Computed properties of MnReSb8 (P1)

MnReSb8 was derived from ReSb4 (P-1; itself made from MnP4 by substitution) by replacing 50% of the Re by Mn in an ordered pattern.

Structure relaxed by PBEsol in the program VASP. Also run on that structure: r2SCAN (VASP). Relaxed separately: the machine-learned potential MACE-MPA-0.

Computing times, on virtual CPUs of a shared server
Method | k-points | One run
PBEsol (VASP) | 5×5×5 | 3.4 min on 12 CPUs
r2SCAN (VASP) | 5×5×5 | 5.6 min on 12 CPUs
MACE-MPA-0 | n/a | under 1 s on 1 CPU
One run is the wall time to compute the 10-atom cell from scratch, at fixed geometry with those k-points, plus any analysis of its bands, orbitals and charges, which differs between methods.

The formation energy's elemental references include antiferromagnetic fcc Mn. The spins were started parallel, and another order may lie lower.

The crystal is triclinic (P1). Its primitive cell in JSON:
{"lattice_angstrom": [[2.7933, 0.4575, 5.6446], [2.8217, -6.4401, 0.0251], [7.0606, -0.0281, 0.0175]], "species": ["Sb", "Sb", "Sb", "Sb", "Sb", "Sb", "Sb", "Sb", "Mn", "Re"], "fractional": [[0.5708, 0.794, 0.0374], [0.419, 0.2078, 0.9697], [0.5715, 0.292, 0.488], [0.4394, 0.6933, 0.5133], [0.8788, 0.3366, 0.891], [0.1188, 0.6572, 0.1181], [0.1142, 0.1429, 0.5613], [0.8867, 0.8706, 0.4257], [0.0006, 0.2825, 0.2099], [0.0002, 0.7231, 0.7857]]}

Method | Formation energy (eV/atom) | Spin moment per atom (μB) | Volume per atom (Å³) | Bulk modulus (GPa)
PBEsol | 0.145 | 0.16 | 25.60 | n/a
MACE-MPA-0 | 0.130 | n/a | 26.71 | 48
r2SCAN | n/a | 0.24 | n/a | n/a

It has no band gap in PBEsol, and the states at the Fermi level are mainly Mn d, Sb p and Re d.

At 0 K, MACE-MPA-0 finds no imaginary vibration in a supercell of 80 atoms. In PBEsol it is unstable against its elements.